Relaxed structures from a DFT study of interstitial Li in MoSi2 (P6222)

They can include metastable forms and reference structures, such as a clean host or a free molecule. Learned potentials proposed many of the starting structures, and made any amorphous part.

A periodic cell (LiMo54Si108, atomic moments summing to 0.8 μB), relaxed in r2SCAN:
163
Lattice="0 0 13.1544 13.7519 0 0 6.876 11.9095 0" pbc="T T T"
Si 2.326 2.685 0.009
Si 18.301 9.224 0.009
Li 13.751 0.001 1.095
Si 3.487 0.671 2.179
Si 8.032 0.651 2.189
Mo 1.15 1.983 2.212
Mo 5.727 1.984 2.192
Mo 10.293 2.002 2.211
Si 3.413 3.322 2.203
Si 7.986 3.33 2.192
Si 12.595 3.323 2.193
Si 5.743 4.619 2.191
Si 10.333 4.623 2.192
Si 14.919 4.617 2.194
Mo 3.437 5.954 2.195
Mo 8.016 5.955 2.191
Mo 12.61 5.952 2.191
Si 5.707 7.291 2.194
Si 10.294 7.285 2.192
Si 14.883 7.289 2.191
Si 8.031 8.585 2.194
Si 12.641 8.578 2.192
Si 17.214 8.585 2.202
Mo 10.333 9.906 2.21
Mo 14.898 9.924 2.192
Mo 19.475 9.923 2.211
Si 17.139 11.238 2.179
Si 12.595 11.257 2.19
Si 12.389 0.708 2.379
Si 8.237 11.203 2.378
Si 10.275 0.643 4.404
Si 1.127 0.672 4.416
Si 5.717 0.652 4.385
Mo 3.448 1.989 4.391
Mo 8.018 1.987 4.384
Mo 12.595 2.009 4.433
Si 5.747 3.321 4.385
Si 10.323 3.338 4.396
Si 14.924 3.329 4.385
Si 3.421 4.621 4.386
Si 7.997 4.62 4.384
Si 12.586 4.626 4.387
Mo 5.728 5.952 4.385
Mo 10.314 5.954 4.384
Mo 14.9 5.957 4.385
Si 8.042 7.283 4.387
Si 12.631 7.289 4.384
Si 17.207 7.288 4.386
Si 5.703 8.579 4.385
Si 10.304 8.571 4.395
Si 14.881 8.587 4.385
Mo 8.035 9.9 4.433
Mo 12.611 9.923 4.385
Mo 17.181 9.921 4.391
Si 19.502 11.238 4.415
Si 10.353 11.266 4.404
Si 14.911 11.258 4.384
Mo 2.293 0.002 6.573
Mo 6.875 0.001 6.569
Mo 11.458 0.001 6.572
Si 4.587 1.302 6.577
Si 9.159 1.305 6.581
Si 13.751 1.303 6.592
Si 2.296 2.672 6.578
Si 6.873 2.67 6.576
Si 11.447 2.682 6.59
Mo 4.584 3.973 6.572
Mo 9.162 3.975 6.571
Mo 13.756 3.978 6.574
Si 6.872 5.272 6.575
Si 11.459 5.278 6.577
Si 16.045 5.276 6.576
Si 4.582 6.636 6.576
Si 9.168 6.633 6.577
Si 13.756 6.639 6.576
Mo 6.871 7.933 6.573
Mo 11.464 7.936 6.571
Mo 16.044 7.938 6.572
Si 9.181 9.227 6.59
Si 13.754 9.239 6.576
Si 18.331 9.237 6.578
Si 6.876 10.607 6.592
Si 11.468 10.606 6.581
Si 16.04 10.609 6.577
Si 12.623 0.651 8.75
Si 8.004 11.258 8.75
Si 3.462 0.65 8.763
Si 8.037 0.649 8.765
Mo 1.148 1.986 8.767
Mo 5.73 1.983 8.768
Mo 10.302 1.985 8.767
Si 3.421 3.323 8.764
Si 8 3.318 8.766
Si 12.582 3.339 8.754
Si 5.749 4.615 8.765
Si 10.328 4.621 8.765
Si 14.918 4.627 8.761
Mo 8.022 5.947 8.77
Mo 3.437 5.954 8.771
Mo 12.605 5.96 8.77
Si 5.709 7.281 8.76
Si 10.299 7.287 8.765
Si 14.878 7.294 8.765
Si 8.046 8.57 8.753
Si 12.628 8.59 8.766
Si 17.207 8.585 8.765
Mo 10.323 9.922 8.767
Mo 14.895 9.925 8.768
Mo 19.478 9.922 8.767
Si 12.59 11.26 8.765
Si 17.165 11.259 8.763
Si 1.146 0.637 10.925
Mo 12.592 2.008 10.915
Si 14.933 3.336 10.938
Si 12.577 4.635 10.947
Si 8.05 7.274 10.947
Si 5.694 8.573 10.938
Mo 8.038 9.903 10.915
Si 19.481 11.272 10.925
Si 5.714 0.649 10.955
Si 10.284 0.648 10.956
Mo 3.446 1.991 10.953
Mo 8.019 1.985 10.96
Si 5.748 3.318 10.956
Si 10.326 3.325 10.955
Si 3.424 4.621 10.957
Si 8.001 4.612 10.957
Mo 5.727 5.947 10.959
Mo 10.313 5.955 10.963
Mo 14.9 5.963 10.96
Si 12.627 7.296 10.957
Si 17.204 7.288 10.957
Si 10.301 8.584 10.955
Si 14.879 8.591 10.956
Mo 12.61 9.925 10.961
Mo 17.182 9.918 10.953
Si 10.344 11.262 10.957
Si 14.913 11.261 10.955
Si 13.819 1.533 12.963
Si 6.809 10.378 12.963
Mo 2.295 0.006 13.131
Mo 6.875 0.001 13.145
Si 4.582 1.296 13.139
Si 9.165 1.298 13.147
Mo 4.582 3.969 13.148
Mo 13.746 3.997 13.129
Si 6.876 5.254 13.15
Mo 6.879 7.915 13.13
Mo 16.044 7.942 13.148
Si 11.461 10.614 13.147
Si 16.044 10.614 13.139
Mo 18.331 11.907 13.13
Si 6.874 2.663 13.15
Si 11.453 2.661 13.151
Mo 9.167 3.965 13.151
Si 11.454 5.276 13.152
Si 16.045 5.282 13.152
Si 4.582 6.629 13.152
Si 9.172 6.636 13.152
Si 13.751 6.658 13.15
Mo 11.459 7.947 13.15
Si 9.173 9.248 13.151
Si 13.752 9.246 13.15

A periodic cell (LiMo54Si108, charge +1), relaxed in r2SCAN:
163
Lattice="0 0 13.1544 13.7519 0 0 6.876 11.9095 0" pbc="T T T"
Si 2.324 2.685 0.009
Mo 4.583 3.969 0
Mo 9.166 3.965 0
Mo 11.46 7.944 0
Mo 16.044 7.941 0
Si 18.303 9.225 0.009
Li -0.001 0 1.096
Si 3.488 0.671 2.182
Si 8.033 0.652 2.193
Mo 1.149 1.984 2.206
Mo 5.729 1.986 2.191
Mo 10.294 1.998 2.207
Si 3.415 3.323 2.203
Si 7.987 3.33 2.193
Si 12.595 3.321 2.194
Si 5.745 4.622 2.193
Si 10.334 4.623 2.191
Si 14.92 4.619 2.195
Mo 3.438 5.955 2.193
Mo 8.017 5.958 2.189
Mo 12.611 5.952 2.189
Si 5.707 7.291 2.195
Si 10.293 7.287 2.191
Si 14.882 7.288 2.192
Si 8.032 8.589 2.194
Si 12.64 8.58 2.193
Si 17.212 8.587 2.203
Mo 10.333 9.912 2.207
Mo 14.899 9.924 2.191
Mo 19.478 9.927 2.206
Si 17.14 11.239 2.182
Si 12.594 11.257 2.193
Si 12.392 0.708 2.383
Si 8.235 11.203 2.383
Si 10.273 0.644 4.405
Si 1.123 0.674 4.418
Si 5.714 0.653 4.386
Mo 3.445 1.989 4.389
Mo 8.015 1.988 4.385
Mo 12.594 2.009 4.429
Si 5.746 3.321 4.386
Si 10.324 3.336 4.394
Si 14.923 3.329 4.387
Si 3.42 4.623 4.388
Si 7.996 4.622 4.385
Si 12.585 4.628 4.387
Mo 5.726 5.954 4.382
Mo 10.313 5.955 4.379
Mo 14.899 5.957 4.382
Si 8.04 7.282 4.387
Si 12.63 7.289 4.385
Si 17.206 7.287 4.388
Si 5.702 8.581 4.387
Si 10.302 8.575 4.394
Si 14.879 8.589 4.386
Mo 8.031 9.902 4.429
Mo 12.611 9.923 4.385
Mo 17.18 9.921 4.39
Si 19.502 11.237 4.418
Si 10.352 11.266 4.405
Si 14.912 11.257 4.386
Mo 2.294 0.001 6.578
Mo 6.875 0 6.573
Si 4.587 1.301 6.578
Si 9.16 1.304 6.582
Si 13.75 1.304 6.593
Si 2.294 2.674 6.58
Si 6.872 2.671 6.577
Si 11.447 2.683 6.589
Mo 4.583 3.971 6.576
Mo 9.163 3.974 6.575
Mo 13.754 3.98 6.579
Si 6.872 5.27 6.577
Si 11.459 5.277 6.577
Si 16.045 5.274 6.578
Si 4.582 6.636 6.578
Si 9.168 6.633 6.577
Si 13.754 6.639 6.577
Mo 6.872 7.929 6.579
Mo 11.463 7.936 6.575
Mo 16.043 7.938 6.576
Si 9.179 9.226 6.588
Si 13.754 9.238 6.577
Si 18.332 9.236 6.58
Si 6.876 10.606 6.592
Si 11.467 10.606 6.582
Si 16.039 10.609 6.578
Mo 18.333 11.908 6.578
Si 3.463 0.651 8.766
Si 8.037 0.651 8.767
Si 12.623 0.652 8.752
Mo 1.148 1.987 8.767
Mo 5.731 1.984 8.768
Mo 10.303 1.987 8.766
Si 3.42 3.323 8.767
Si 8 3.317 8.768
Si 12.58 3.338 8.756
Si 5.75 4.617 8.768
Si 10.329 4.623 8.768
Si 14.918 4.628 8.762
Mo 8.023 5.949 8.77
Mo 3.438 5.955 8.771
Mo 12.604 5.961 8.77
Si 5.709 7.281 8.763
Si 10.299 7.287 8.768
Si 14.877 7.293 8.768
Si 8.047 8.572 8.756
Si 12.627 8.593 8.768
Si 17.207 8.586 8.767
Mo 5.728 9.923 8.767
Mo 10.323 9.923 8.765
Mo 14.896 9.926 8.768
Si 8.004 11.257 8.752
Si 12.589 11.259 8.767
Si 17.164 11.259 8.765
Si 1.145 0.636 10.926
Mo 12.589 2.006 10.914
Si 14.932 3.334 10.94
Si 12.575 4.635 10.949
Si 8.051 7.275 10.949
Si 5.694 8.576 10.94
Mo 8.036 9.904 10.914
Si 19.481 11.273 10.926
Si 10.282 0.649 10.957
Si 5.713 0.651 10.957
Mo 3.445 1.992 10.955
Mo 8.018 1.984 10.963
Si 5.748 3.318 10.958
Si 10.325 3.323 10.957
Si 3.423 4.623 10.958
Si 8 4.615 10.959
Mo 5.729 5.951 10.961
Mo 10.313 5.955 10.965
Mo 14.897 5.96 10.961
Si 12.626 7.295 10.959
Si 17.203 7.287 10.958
Si 10.3 8.587 10.957
Si 14.878 8.591 10.958
Mo 12.607 9.926 10.963
Mo 17.181 9.919 10.955
Si 10.344 11.261 10.957
Si 14.913 11.259 10.957
Si 13.819 1.53 12.961
Si 6.808 10.38 12.961
Mo 2.292 0.005 13.139
Si 4.584 1.297 13.142
Si 9.166 1.298 13.15
Mo 13.749 3.994 13.137
Mo 6.878 7.915 13.137
Si 16.043 10.613 13.142
Mo 18.335 11.904 13.139
Mo 6.875 0 13.152
Si 6.874 2.665 13.152
Si 11.453 2.663 13.151
Si 6.877 5.253 13.151
Si 11.456 5.271 13.153
Si 16.045 5.278 13.152
Si 4.581 6.631 13.153
Si 9.171 6.639 13.153
Si 13.75 6.657 13.151
Si 9.173 9.247 13.151
Si 13.752 9.245 13.152
Si 11.46 10.612 13.15

A periodic cell (LiMo54Si108, charge -1), relaxed in r2SCAN:
163
Lattice="0 0 13.1544 13.7519 0 0 6.876 11.9095 0" pbc="T T T"
Mo 6.874 0.001 0.002
Si 4.58 1.296 0
Si 2.287 2.659 0.004
Mo 13.741 3.949 0.006
Mo 4.575 3.96 0.001
Si 6.856 5.268 0.001
Si 11.446 5.251 0.022
Si 16.034 5.252 0.027
Si 4.559 6.639 0.012
Si 9.136 6.64 0.007
Si 13.745 6.63 0.049
Si 9.149 9.242 0.001
Si 13.736 9.212 0.042
Si 11.452 10.608 0.005
Mo 11.411 7.936 0.053
Mo 15.977 7.881 0.166
Si 3.449 0.644 2.189
Si 8.037 0.638 2.186
Si 12.613 0.64 2.182
Mo 1.139 1.972 2.196
Mo 5.723 1.975 2.194
Mo 10.307 1.976 2.187
Si 3.416 3.306 2.196
Si 7.993 3.311 2.185
Si 12.575 3.307 2.193
Si 5.739 4.609 2.197
Si 10.316 4.606 2.195
Si 14.916 4.6 2.2
Mo 3.467 5.905 2.229
Mo 8.01 5.947 2.191
Mo 12.585 5.935 2.21
Si 5.709 7.277 2.187
Si 10.264 7.278 2.207
Si 14.855 7.256 2.236
Si 8.024 8.587 2.188
Si 12.605 8.583 2.212
Si 17.223 8.575 2.215
Mo 10.297 9.926 2.2
Mo 14.875 9.924 2.219
Mo 19.476 9.918 2.191
Si 17.154 11.248 2.177
Si 7.992 11.254 2.185
Si 12.584 11.253 2.193
Si 1.12 0.644 4.379
Si 5.701 0.648 4.379
Si 10.292 0.644 4.371
Mo 3.434 1.977 4.386
Mo 8.019 1.986 4.376
Mo 12.602 1.98 4.378
Si 5.75 3.313 4.382
Si 10.325 3.309 4.378
Si 14.914 3.306 4.384
Si 3.421 4.599 4.386
Si 7.996 4.611 4.381
Si 12.577 4.605 4.386
Mo 5.738 5.949 4.388
Mo 10.299 5.941 4.38
Mo 14.886 5.939 4.388
Si 8.031 7.28 4.382
Si 12.612 7.282 4.375
Si 17.227 7.276 4.374
Si 5.71 8.583 4.378
Si 10.273 8.589 4.375
Si 14.871 8.582 4.372
Mo 8.012 9.922 4.379
Mo 12.595 9.92 4.389
Mo 17.193 9.927 4.379
Si 10.324 11.257 4.378
Si 14.916 11.263 4.38
Si 19.496 11.256 4.375
Si 13.729 6.627 6.548
Mo 11.432 7.932 6.542
Mo 16.069 7.937 6.527
Mo 2.29 0.003 6.573
Mo 6.873 0.017 6.559
Mo 11.461 0.01 6.567
Si 4.585 1.305 6.574
Si 9.169 1.31 6.563
Si 13.753 1.304 6.571
Si 2.292 2.661 6.577
Si 6.876 2.667 6.571
Si 11.459 2.668 6.566
Mo 4.586 3.964 6.576
Mo 9.166 3.971 6.574
Mo 13.75 3.957 6.573
Si 16.048 5.249 6.561
Si 6.879 5.269 6.573
Si 11.455 5.263 6.578
Si 4.602 6.64 6.567
Si 9.16 6.635 6.573
Mo 6.88 7.929 6.571
Si 9.152 9.236 6.566
Si 13.768 9.248 6.55
Si 18.347 9.241 6.568
Si 6.88 10.614 6.564
Si 11.454 10.629 6.56
Si 16.049 10.623 6.568
Si 15.03 7.134 8.586
Si 12.481 8.738 8.605
Si 8.041 0.66 8.749
Si 17.217 8.602 8.748
Mo 5.772 9.92 8.734
Mo 14.889 9.944 8.734
Si 17.18 11.293 8.734
Si 3.455 0.655 8.769
Si 12.63 0.655 8.758
Mo 5.729 1.986 8.77
Mo 10.314 2.005 8.754
Mo 14.899 1.991 8.771
Si 3.423 3.32 8.772
Si 8.003 3.323 8.764
Si 12.582 3.326 8.757
Si 5.761 4.616 8.768
Si 10.334 4.623 8.766
Si 14.914 4.595 8.787
Mo 3.454 5.951 8.752
Mo 8.024 5.953 8.772
Mo 12.614 5.962 8.765
Si 5.715 7.294 8.769
Si 10.293 7.285 8.771
Si 8.034 8.594 8.76
Mo 10.3 9.931 8.754
Si 7.992 11.268 8.76
Si 12.6 11.285 8.776
Li 13.809 7.99 9.938
Mo 17.225 10.039 10.83
Si 10.291 0.677 10.942
Si 5.691 8.608 10.948
Si 14.938 11.304 10.939
Si 19.52 11.277 10.94
Si 5.71 0.648 10.971
Si 1.128 0.654 10.96
Mo 3.434 1.986 10.959
Mo 8.011 1.998 10.95
Mo 12.607 1.991 10.956
Si 5.737 3.322 10.964
Si 10.32 3.315 10.96
Si 14.92 3.326 10.976
Si 3.41 4.632 10.975
Si 7.973 4.615 10.963
Si 12.583 4.587 10.957
Mo 10.287 5.947 10.973
Mo 5.714 5.956 10.957
Mo 14.892 5.95 10.985
Si 8.029 7.298 10.958
Si 17.183 7.312 10.982
Si 10.296 8.604 10.968
Mo 8.023 9.931 10.954
Mo 12.606 9.936 10.984
Si 10.338 11.26 10.967
Si 12.455 7.124 11.154
Si 15.146 8.823 11.23
Si 9.159 1.284 13.145
Mo 9.153 3.964 13.15
Mo 6.863 7.94 13.146
Si 18.305 9.237 13.134
Si 16.044 10.543 13.127
Si 6.857 10.6 13.145
Mo 18.328 11.903 13.145
Mo 2.284 0 13.151
Si 13.744 1.294 13.153
Si 6.868 2.658 13.153
Si 11.449 2.658 13.153

A periodic cell (LiMo54Si108, charge +1), relaxed in r2SCAN:
163
Lattice="0 0 13.1544 13.7519 0 0 6.876 11.9095 0" pbc="T T T"
Mo 2.291 0.002 0.005
Mo 11.46 0.006 0.002
Si 4.583 1.302 0
Si 13.76 1.303 0
Si 6.879 2.629 0.003
Si 11.482 2.659 0.002
Mo 4.596 3.952 0.015
Mo 13.757 3.973 0.002
Si 11.469 5.267 0.001
Si 16.028 5.256 0.008
Si 13.743 6.644 0.001
Si 9.184 6.655 0.01
Mo 11.453 7.94 0.002
Mo 6.861 7.961 0.014
Si 13.729 9.251 0.001
Si 18.332 9.284 0.002
Si 6.875 10.609 0
Si 11.451 10.608 0
Mo 13.75 11.907 0.001
Li 5.733 5.95 1.08
Si 3.457 0.638 2.197
Si 8.043 0.64 2.199
Si 12.628 0.671 2.196
Mo 5.739 1.94 2.208
Mo 1.149 1.99 2.196
Mo 10.317 1.984 2.197
Si 3.4 3.315 2.19
Si 8.036 3.299 2.194
Si 12.591 3.328 2.197
Si 10.332 4.619 2.197
Si 14.919 4.628 2.202
Mo 8.03 5.934 2.183
Mo 12.605 5.956 2.195
Mo 17.18 5.978 2.182
Si 10.292 7.282 2.203
Si 14.879 7.291 2.196
Si 8.059 8.593 2.19
Si 12.62 8.583 2.197
Si 17.174 8.612 2.194
Mo 10.309 9.921 2.196
Mo 14.893 9.927 2.196
Mo 19.47 9.97 2.208
Si 12.583 11.239 2.196
Si 8.002 11.271 2.196
Si 17.168 11.27 2.199
Si 5.759 4.393 2.376
Si 5.696 7.516 2.372
Si 5.706 0.621 4.397
Si 10.296 0.649 4.393
Si 1.129 0.652 4.391
Mo 3.439 1.98 4.391
Mo 8.027 1.979 4.399
Mo 12.609 1.992 4.39
Si 10.336 3.323 4.391
Si 14.92 3.325 4.392
Si 3.424 4.621 4.38
Si 8.007 4.613 4.384
Si 12.587 4.621 4.391
Mo 5.729 5.956 4.384
Mo 10.315 5.955 4.392
Mo 14.897 5.956 4.392
Si 8.035 7.289 4.379
Si 12.624 7.289 4.391
Si 17.203 7.296 4.385
Si 10.291 8.585 4.392
Si 14.875 8.587 4.391
Mo 8.021 9.93 4.39
Mo 12.604 9.918 4.39
Mo 17.185 9.931 4.399
Si 10.33 11.257 4.391
Si 14.915 11.26 4.393
Si 19.505 11.288 4.397
Si 5.746 3.248 4.475
Si 5.712 8.659 4.473
Mo 2.291 0.002 6.582
Mo 11.461 0.005 6.585
Si 4.581 1.296 6.587
Si 9.172 1.299 6.579
Si 13.753 1.306 6.581
Si 2.292 2.67 6.581
Si 6.888 2.657 6.6
Si 11.462 2.674 6.579
Mo 4.581 3.971 6.587
Mo 9.167 3.974 6.582
Mo 13.753 3.973 6.582
Si 6.874 5.272 6.577
Si 11.461 5.274 6.577
Si 16.041 5.27 6.575
Si 4.585 6.64 6.577
Si 9.169 6.642 6.576
Si 13.749 6.637 6.577
Mo 6.878 7.942 6.587
Mo 11.458 7.942 6.582
Mo 16.044 7.94 6.582
Si 9.166 9.242 6.582
Si 13.749 9.237 6.579
Si 18.323 9.254 6.6
Si 6.878 10.616 6.587
Si 11.457 10.605 6.581
Si 16.04 10.612 6.579
Mo 13.75 11.907 6.585
Si 8.006 3.302 8.748
Si 17.205 8.607 8.75
Si 3.454 0.648 8.774
Si 8.043 0.643 8.772
Si 12.63 0.648 8.771
Mo 5.729 1.987 8.771
Mo 10.318 1.985 8.765
Mo 14.897 1.987 8.769
Si 3.417 3.32 8.776
Si 12.592 3.321 8.77
Si 5.749 4.62 8.776
Si 10.34 4.617 8.765
Si 14.917 4.619 8.77
Mo 8.021 5.959 8.766
Mo 12.605 5.956 8.77
Mo 17.188 5.953 8.765
Si 5.71 7.291 8.775
Si 10.294 7.292 8.77
Si 14.871 7.293 8.765
Si 8.043 8.589 8.776
Si 12.62 8.589 8.77
Mo 5.731 9.925 8.77
Mo 10.312 9.926 8.77
Mo 14.892 9.927 8.767
Si 8.005 11.263 8.774
Si 12.582 11.262 8.771
Si 17.171 11.266 8.771
Si 8.072 4.579 10.874
Si 17.144 7.329 10.875
Si 1.13 0.648 10.962
Si 5.707 0.645 10.962
Si 10.297 0.648 10.959
Mo 3.438 1.984 10.959
Mo 8.027 1.978 10.953
Mo 12.614 1.984 10.962
Si 5.751 3.312 10.969
Si 10.36 3.31 10.957
Si 14.921 3.322 10.962
Si 3.424 4.621 10.974
Si 12.592 4.618 10.961
Mo 5.73 5.957 10.973
Mo 10.318 5.953 10.961
Mo 14.894 5.959 10.962
Si 8.035 7.288 10.975
Si 12.621 7.292 10.961
Si 5.709 8.597 10.968
Si 10.29 8.588 10.961
Si 14.853 8.599 10.956
Mo 8.022 9.928 10.96
Mo 12.599 9.927 10.962
Mo 17.187 9.934 10.952
Si 10.33 11.262 10.962
Si 14.915 11.261 10.96
Si 19.504 11.264 10.962
Si 7.082 5.151 12.964
Si 4.382 6.766 12.975
Si 2.303 2.666 13.15
Mo 9.205 3.938 13.144
Mo 16.008 7.976 13.143
Si 9.156 9.245 13.15
Si 9.174 1.296 13.153
Si 16.037 10.616 13.152

A periodic cell (LiMo24Si48, charge +1), relaxed in HSE06:
73
Lattice="0 -7.9397 -6.5772 0 -7.9397 6.5772 -9.1679 0 -6.5772" pbc="T T T"
Si -7.817 -8.652 -10.779
Si -5.694 -8.583 -8.75
Mo -5.725 -5.951 -8.766
Si -7.988 -4.627 -8.778
Mo -8.013 -9.943 -8.728
Si -8.05 -7.269 -8.74
Si -9.104 -14.358 -6.77
Si -6.85 -13.199 -6.57
Mo -4.584 -11.909 -6.568
Si -6.857 -10.612 -6.568
Si -4.585 -9.237 -6.582
Mo -6.872 -7.936 -6.572
Mo -2.292 -7.945 -6.591
Si -9.16 -6.648 -6.566
Si -4.575 -6.641 -6.581
Si -6.875 -5.27 -6.578
Mo -9.159 -3.975 -6.587
Mo -4.583 -3.969 -6.565
Si -6.862 -2.659 -6.58
Li -0.002 -7.94 -5.482
Si -5.69 -15.205 -4.396
Mo -8.016 -13.899 -4.374
Si -5.746 -12.562 -4.372
Si -7.999 -11.276 -4.395
Si -3.424 -11.257 -4.373
Mo -5.724 -9.926 -4.394
Mo -1.154 -9.92 -4.374
Si -8.036 -8.596 -4.401
Si -3.48 -8.615 -4.393
Si -5.718 -7.285 -4.388
Mo -8.024 -5.951 -4.392
Mo -3.448 -5.948 -4.373
Si -5.761 -4.614 -4.382
Si -1.148 -4.628 -4.389
Si -8.022 -3.311 -4.391
Si -3.41 -3.325 -4.383
Mo -5.724 -1.991 -4.374
Si -1.354 -7.226 -4.203
Si -3.467 -15.227 -2.195
Mo -1.163 -13.879 -2.24
Si -3.428 -12.562 -2.189
Si -5.746 -11.258 -2.19
Si -1.188 -11.253 -2.201
Mo -8.009 -9.943 -2.24
Mo -3.451 -9.93 -2.188
Si -5.708 -8.593 -2.194
Si -1.125 -8.611 -2.164
Si -8.03 -7.306 -2.228
Si -3.48 -7.298 -2.175
Mo -5.727 -5.951 -2.201
Si -7.988 -4.614 -2.211
Si -3.431 -4.614 -2.181
Si -5.743 -3.326 -2.183
Si -1.187 -3.326 -2.212
Mo -3.447 -1.991 -2.201
Mo -1.161 -5.937 -2.15
Si -0.065 -1.52 -0.194
Si -2.306 -13.22 -0.003
Mo -0.009 -11.903 -0.01
Si -2.293 -10.609 0
Si -4.593 -9.238 -0.003
Si -0.008 -9.232 0.01
Mo -6.876 -7.932 -0.013
Mo -2.296 -7.942 0.006
Si -4.583 -6.642 -0.005
Si -2.312 -5.266 0.01
Si -2.318 -2.679 0.007
Mo -1.147 -9.926 2.186
Si -3.453 -8.594 2.192
Si -1.134 -7.283 2.175
Mo -3.448 -5.954 2.183
Si -1.171 -4.603 2.184
Si -1.145 -8.575 4.349

A periodic cell (LiMo24Si48, net moment 1 μB), relaxed in HSE06:
73
Lattice="0 -7.9397 -6.5772 0 -7.9397 6.5772 -9.1679 0 -6.5772" pbc="T T T"
Si -7.815 -8.644 -10.779
Mo -5.721 -5.95 -8.755
Si -7.993 -4.63 -8.781
Mo -8 -9.942 -8.718
Si -5.694 -8.579 -8.748
Si -8.049 -7.262 -8.746
Si -9.1 -14.357 -6.767
Si -6.844 -13.202 -6.573
Mo -4.584 -11.909 -6.567
Si -6.853 -10.611 -6.566
Si -4.584 -9.229 -6.582
Mo -6.874 -7.932 -6.568
Mo -2.304 -7.931 -6.597
Si -9.163 -6.65 -6.569
Si -4.573 -6.64 -6.578
Si -6.877 -5.271 -6.58
Mo -9.163 -3.98 -6.593
Mo -4.583 -3.971 -6.559
Si -6.864 -2.662 -6.581
Li -0.001 -7.939 -5.483
Si -5.692 -15.204 -4.396
Mo -8.009 -13.88 -4.39
Si -5.751 -12.559 -4.371
Si -7.994 -11.28 -4.394
Si -3.419 -11.261 -4.374
Mo -5.719 -9.918 -4.397
Mo -1.165 -9.939 -4.393
Si -8.039 -8.593 -4.401
Si -3.478 -8.615 -4.395
Si -5.716 -7.287 -4.386
Mo -8.025 -5.951 -4.391
Mo -3.448 -5.949 -4.372
Si -5.764 -4.609 -4.382
Si -1.143 -4.63 -4.388
Si -8.028 -3.309 -4.389
Si -3.408 -3.33 -4.383
Mo -5.724 -1.991 -4.374
Si -1.357 -7.235 -4.204
Si -3.466 -15.223 -2.193
Mo -1.155 -13.878 -2.241
Si -3.425 -12.56 -2.189
Si -5.747 -11.259 -2.189
Si -1.181 -11.25 -2.204
Mo -8.017 -9.944 -2.242
Mo -3.453 -9.93 -2.178
Si -5.71 -8.597 -2.193
Si -1.124 -8.617 -2.168
Si -8.033 -7.308 -2.224
Si -3.48 -7.303 -2.172
Mo -5.724 -5.948 -2.201
Si -7.982 -4.61 -2.21
Si -3.431 -4.616 -2.18
Si -5.741 -3.325 -2.181
Si -1.193 -3.331 -2.212
Mo -3.45 -1.993 -2.201
Mo -1.174 -5.939 -2.143
Si -0.069 -1.522 -0.191
Si -2.304 -13.219 -0.005
Mo -0.006 -11.897 -0.013
Si -2.291 -10.61 -0.001
Si -4.595 -9.239 0
Si -0.006 -9.229 0.008
Mo -6.862 -7.946 -0.019
Mo -2.294 -7.946 0.009
Si -4.584 -6.65 -0.005
Si -2.316 -5.268 0.012
Si -2.323 -2.678 0.004
Mo -1.147 -9.927 2.186
Si -3.455 -8.592 2.193
Si -1.132 -7.286 2.175
Mo -3.455 -5.961 2.181
Si -1.175 -4.599 2.185
Si -1.141 -8.572 4.354

A periodic cell (LiMo24Si48, charge -1), relaxed in HSE06:
73
Lattice="0 -7.9397 -6.5772 0 -7.9397 6.5772 -9.1679 0 -6.5772" pbc="T T T"
Si -8.025 -8.583 -10.943
Si -5.676 -8.577 -8.788
Mo -5.743 -5.964 -8.764
Si -8.017 -4.635 -8.769
Mo -8.018 -9.926 -8.741
Si -8.045 -7.315 -8.748
Si -4.581 -9.335 -6.607
Si -9.157 -9.245 -6.579
Mo -6.864 -7.959 -6.569
Mo -2.306 -7.96 -6.566
Si -4.575 -6.69 -6.592
Si -9.161 -6.65 -6.57
Si -6.904 -5.296 -6.602
Si -6.857 -2.675 -6.592
Si -9.165 -14.604 -6.549
Si -6.88 -13.229 -6.523
Si -6.872 -10.649 -6.521
Mo -4.663 -11.978 -6.361
Si -5.598 -4.785 -4.558
Si -8.146 -3.191 -4.532
Si -5.712 -15.24 -4.387
Mo -8.041 -13.922 -4.357
Si -8.029 -11.262 -4.358
Mo -1.156 -9.935 -4.396
Si -8.028 -8.605 -4.389
Si -3.48 -8.607 -4.383
Si -5.721 -7.331 -4.364
Si -1.137 -7.312 -4.376
Mo -8.001 -5.96 -4.394
Mo -3.433 -5.97 -4.402
Si -1.175 -4.638 -4.358
Si -3.42 -3.318 -4.407
Mo -5.745 -1.974 -4.427
Si -5.776 -12.595 -4.322
Si -3.407 -11.278 -4.342
Mo -5.753 -9.924 -4.33
Li -6.802 -3.918 -3.208
Mo -3.406 -1.88 -2.357
Si -3.468 -15.234 -2.199
Mo -1.136 -13.903 -2.169
Si -3.398 -12.575 -2.19
Si -5.765 -11.271 -2.19
Si -1.151 -11.261 -2.187
Mo -8.033 -9.937 -2.175
Mo -3.427 -9.924 -2.185
Si -5.702 -8.581 -2.168
Si -1.122 -8.607 -2.179
Si -8.045 -7.328 -2.196
Si -3.457 -7.286 -2.177
Mo -5.724 -5.952 -2.17
Mo -1.163 -5.971 -2.188
Si -3.444 -4.608 -2.158
Si -1.196 -3.309 -2.207
Si -8.144 -4.793 -2.003
Si -5.468 -3.114 -1.898
Si -2.297 -13.218 0.008
Mo -4.561 -11.922 -0.04
Mo -0.026 -11.939 0.049
Si -2.276 -10.618 0.001
Si -4.584 -9.239 0.003
Mo -6.88 -7.941 0.004
Mo -2.286 -7.942 0.006
Si -4.574 -6.655 0.026
Si -2.318 -5.274 0.013
Mo -0.027 -3.987 -0.024
Si -2.337 -2.682 -0.027
Si -0.025 -1.305 -0.012
Mo -1.098 -9.938 2.159
Si -3.435 -8.572 2.164
Si -1.118 -7.303 2.192
Mo -3.395 -5.989 2.229
Si -1.151 -4.646 2.192
Si -1.115 -8.594 4.373
